Relaxed structures: Nb5Ge3

In Nb5Ge3, every Ge atom was replaced by Si or Sn. Each began in the structure of Nb5Ge3, and the atoms and the lattice relaxed within its symmetry.

Nb5Si3 (I4/mcm), relaxed in PBE (VASP):
{"group": "I4/mcm", "cell": {"a": 6.598, "c": 11.916}, "sites": [["Nb", "4c", 0, 0, 0], ["Nb", "16l", 0.1661, 0.3339, 0.149], ["Si", "4a", 0, 0, 0.25], ["Si", "8h", 0.1292, 0.3708, 0.5]]}

Nb5Si3 (I4/mcm), held on the lattice of Nb5Ge3, relaxed in PBE (VASP):
{"group": "I4/mcm", "cell": {"a": 6.707, "c": 12.069}, "sites": [["Nb", "4c", 0, 0, 0], ["Nb", "16l", 0.1664, 0.3336, 0.3516], ["Si", "4a", 0, 0, 0.25], ["Si", "8h", 0.1291, 0.3709, 0]]}
